Crystal record: Sr2Sb2O7 (Cmc21)

Sr2Sb2O7 was built from Sr2Nb2O7 (Cmc21) by replacing Nb by Sb.

Method
VASP relaxed the cell in r2SCAN, with PBE PAW potentials (O, Sr_sv, Sb), a 520 eV cutoff, Gaussian smearing of 0.02 eV. That geometry also served for the hybrid HSE06 (VASP) and LAK (VASP). A copy was also relaxed with the machine-learned potential SevenNet-l3i5.

Computing times, on virtual CPUs of a shared Intel Xeon server
Method | k-points | One run
r2SCAN (VASP) | 5×4×5 | 3.4 min on 8 CPUs
LAK (VASP) | 5×4×5 | 15 min on 4 CPUs
PBEsol0 (VASP) | 3×2×3 | 19 min on 16 CPUs
HSE06 (VASP) | 3×2×3 | 15 min on 16 CPUs
SevenNet-l3i5 | n/a | 2.1 s on 1 CPU
One run is the wall time to compute the 22-atom cell from scratch, at fixed geometry with those k-points, plus any analysis of its bands, orbitals and charges, which differs between methods.

A machine-learned potential finds that this structure, once disturbed, distorts and gains at least 7 meV per atom. Spin-orbit coupling is left out of the properties listed below, though the crystal holds Sb.

Structure
Orthorhombic, Cmc21 (No. 36), with a = 3.964 Å, b = 27.349 Å, c = 5.684 Å
O 4a (0, 0.0452, 0.500), 4a (0, 0.1454, 0.002), 4a (0, 0.2924, 0.285), 4a (0, 0.7009, 0.269), 4a (0, 0.3986, 0.249), 4a (0, 0.5931, 0.214), 4a (0, 0.4959, 0.272)
Sr 4a (0, 0.0539, 0.989), 4a (0, 0.2147, 0.526)
Sb 4a (0, 0.6567, 0.012), 4a (0, 0.5539, 0.499)

Sb has 6 O at 1.90 to 2.13 Å.

Properties
Band gap (eV): r2SCAN gives 0.07, HSE06 gives 0.74, LAK gives 0.16
Formation energy (eV/atom): r2SCAN gives −2.278, SevenNet-l3i5 gives −2.020
Volume per atom (Å³): r2SCAN gives 14.01, SevenNet-l3i5 gives 14.52
Bulk modulus (GPa): SevenNet-l3i5 gives 106

The r2SCAN gap is so narrow that the bands may be crossed or inverted.

Stability
At 0 K, SevenNet-l3i5 finds it unstable, with imaginary vibration in a supercell of 44 atoms (down to 99i cm⁻¹).